Cubic AuPdSn from first principles

This crystal was built from AuInSn (F-43m) by replacing In by Pd.

Method
VASP relaxed the cell in r2SCAN, with PBE PAW potentials (Pd, Sn_d, Au), a 450 eV cutoff, Gaussian smearing of 0.1 eV. A copy was also relaxed with the hybrid HSE06 (VASP), PBEsol (VASP) and the machine-learned potential PET-OMAD-S.

Computing times, on virtual CPUs of a shared Intel Xeon server
Method | k-points | One run
r2SCAN (VASP) | 10×10×10 | not given
PBEsol (VASP) | 10×10×10 | not given
HSE06 (VASP) | 8×8×8 | not given
PET-OMAD-S | n/a | under 1 s on 1 CPU
PBEsol+DMFT (w2dynamics) | 16×16×16 | 7.7 min on 6 CPUs
One run is the wall time to compute the 3-atom cell from scratch, at fixed geometry with those k-points, plus any analysis of its bands, orbitals and charges, which differs between methods. HSE06 (VASP) takes its exact exchange from every second k-point along each axis. DMFT's k-points and times are for primitive cells, which can have fewer atoms, and one run covers its bands and all the iterations of its loop.

A machine-learned potential finds that this structure, once disturbed, distorts and gains at least 164 meV per atom. The Fermi velocity is from interpolated bands, which at times puts it 10 to 20% too low. HSE06 tends to make a metal's bands too wide and its moments too large, so a GGA is often nearer to measurement. The density of states is a broadened average over interpolated bands, and can be 20% or more from the value at the Fermi level itself.

Structure
The crystal is cubic (F-43m). Its primitive cell in POSCAR format:
AuPdSn
1.0
0 3.1539 3.1539
3.1539 0 3.1539
3.1539 3.1539 0
Pd Sn Au
1 1 1
Direct
0.75 0.75 0.75
0.25 0.25 0.25
0 0 0

Properties
Formation energy (eV/atom): r2SCAN gives −0.120, HSE06 gives −0.169, PBEsol gives −0.136, PET-OMAD-S gives −0.130
Volume per atom (Å³): r2SCAN gives 20.91, HSE06 gives 20.90, PBEsol gives 20.41, PET-OMAD-S gives 20.42
Density of states at E_F (states/eV per atom): r2SCAN gives 0.46, HSE06 gives 0.37, PBEsol gives 0.47
Highest phonon at Γ (cm⁻¹): PBEsol gives 165, PET-OMAD-S gives 163
Mean Fermi velocity (10⁵ m/s): r2SCAN gives 9.6, HSE06 gives 11.8, PBEsol gives 9.3

It has no band gap in r2SCAN. It has none in HSE06 either. Dynamical mean-field theory (PBEsol+DMFT in w2dynamics; U = 5.1 eV and J = 0.7 eV on Pd d) describes the paramagnet at 600 K. Such results depend on U and J. The paramagnet is a Fermi liquid. It has a mass enhancement of 1.0 and no large unscreened d moment.

Stability
At 0 K, PBEsol finds it unstable against strain, though N12 in the program VASP finds no imaginary vibration at the zone centre.